Relaxed structures: ZrMoS2Te2

One point defect at a time was put into ZrMoS2Te2: S vacancy (next to 3 Zr); S vacancy (next to 3 Mo); Zr vacancy. The perfect cell has 24 atoms. Its lattice was held, and the atoms relaxed.

A neutral S vacancy (next to 3 Zr) in ZrMoS2Te2 (P3m1), 24-atom cell, relaxed in r2SCAN+rVV10:
{"group": "P3m1", "cell": {"a": 7.091, "c": 13.21}, "sites": [["Mo", "1c", "2/3", "1/3", 0.7782], ["Mo", "3d", 0.1665, 0.333, 0.7767], ["S", "1a", 0, 0, 0.8827], ["S", "3d", 0.1602, 0.3205, 0.1059], ["S", "3d", 0.5001, 0.0002, 0.8837], ["Te", "1a", 0, 0, 0.6388], ["Te", "1c", "2/3", "1/3", 0.3412], ["Te", "3d", 0.1671, 0.3342, 0.3821], ["Te", "3d", 0.5009, 0.0017, 0.6391], ["Zr", "1a", 0, 0, 0.2248], ["Zr", "3d", 0.043, 0.5215, 0.2218]]}

A neutral S vacancy (next to 3 Zr) in ZrMoS2Te2 (P3m1), 24-atom cell, relaxed in rVV10:
{"group": "P3m1", "cell": {"a": 7.165, "c": 13.252}, "sites": [["Mo", "1c", "2/3", "1/3", 0.7801], ["Mo", "3d", 0.1665, 0.333, 0.7784], ["S", "1a", 0, 0, 0.885], ["S", "3d", 0.1604, 0.3208, 0.1035], ["S", "3d", 0.5001, 0.0002, 0.8863], ["Te", "1a", 0, 0, 0.6377], ["Te", "1c", "2/3", "1/3", 0.3407], ["Te", "3d", 0.1669, 0.3338, 0.383], ["Te", "3d", 0.501, 0.002, 0.638], ["Zr", "1a", 0, 0, 0.222], ["Zr", "3d", 0.0432, 0.5216, 0.2202]]}

A neutral S vacancy (next to 3 Mo) in ZrMoS2Te2 (P3m1), 24-atom cell, relaxed in r2SCAN+rVV10:
{"group": "P3m1", "cell": {"a": 7.091, "c": 13.21}, "sites": [["Mo", "1c", "2/3", "1/3", 0.7752], ["Mo", "3d", 0.1742, 0.3485, 0.7803], ["S", "1c", "2/3", "1/3", 0.1073], ["S", "3d", 0.1664, 0.3327, 0.1064], ["S", "3d", 0.5016, 0.0033, 0.8814], ["Te", "1a", 0, 0, 0.656], ["Te", "1c", "2/3", "1/3", 0.3724], ["Te", "3d", 0.0051, 0.5025, 0.6376], ["Te", "3d", 0.1664, 0.3327, 0.3726], ["Zr", "1a", 0, 0, 0.2161], ["Zr", "3d", 0.0001, 0.5, 0.2177]]}

A neutral S vacancy (next to 3 Mo) in ZrMoS2Te2 (P3m1), 24-atom cell, relaxed in rVV10:
{"group": "P3m1", "cell": {"a": 7.165, "c": 13.252}, "sites": [["Mo", "1c", "2/3", "1/3", 0.7774], ["Mo", "3d", 0.1743, 0.3486, 0.7822], ["S", "1c", "2/3", "1/3", 0.1045], ["S", "3d", 0.1661, 0.3322, 0.1037], ["S", "3d", 0.5015, 0.003, 0.8843], ["Te", "1a", 0, 0, 0.6554], ["Te", "1c", "2/3", "1/3", 0.3736], ["Te", "3d", 0.0042, 0.5021, 0.6368], ["Te", "3d", 0.1664, 0.3328, 0.3741], ["Zr", "1a", 0, 0, 0.2145], ["Zr", "3d", 0.0001, 0.5, 0.2153]]}

A neutral Zr vacancy in ZrMoS2Te2 (P3m1), 24-atom cell, relaxed in r2SCAN+rVV10:
{"group": "P3m1", "cell": {"a": 7.091, "c": 13.21}, "sites": [["Mo", "1c", "2/3", "1/3", 0.7806], ["Mo", "3d", 0.1664, 0.3329, 0.7799], ["S", "1a", 0, 0, 0.8853], ["S", "1c", "2/3", "1/3", 0.0989], ["S", "3d", 0.0008, 0.5004, 0.8849], ["S", "3d", 0.1631, 0.3261, 0.1105], ["Te", "1a", 0, 0, 0.6413], ["Te", "1c", "2/3", "1/3", 0.3682], ["Te", "3d", 0.1823, 0.3645, 0.3806], ["Te", "3d", 0.5006, 0.0011, 0.6419], ["Zr", "3d", 0.0047, 0.5024, 0.2052]]}

A neutral Zr vacancy in ZrMoS2Te2 (P3m1), 24-atom cell, relaxed in rVV10:
{"group": "P3m1", "cell": {"a": 7.165, "c": 13.252}, "sites": [["Mo", "1a", 0, 0, 0.7821], ["Mo", "3d", 0.0005, 0.5002, 0.7812], ["S", "1a", 0, 0, 0.0976], ["S", "1b", "1/3", "2/3", 0.8875], ["S", "3d", 0.0086, 0.5043, 0.109], ["S", "3d", 0.3343, 0.1672, 0.8871], ["Te", "1a", 0, 0, 0.369], ["Te", "1b", "1/3", "2/3", 0.6398], ["Te", "3d", 0.3321, 0.166, 0.6403], ["Te", "3d", 0.5119, 0.0238, 0.381], ["Zr", "3d", 0.3386, 0.1693, 0.2038]]}
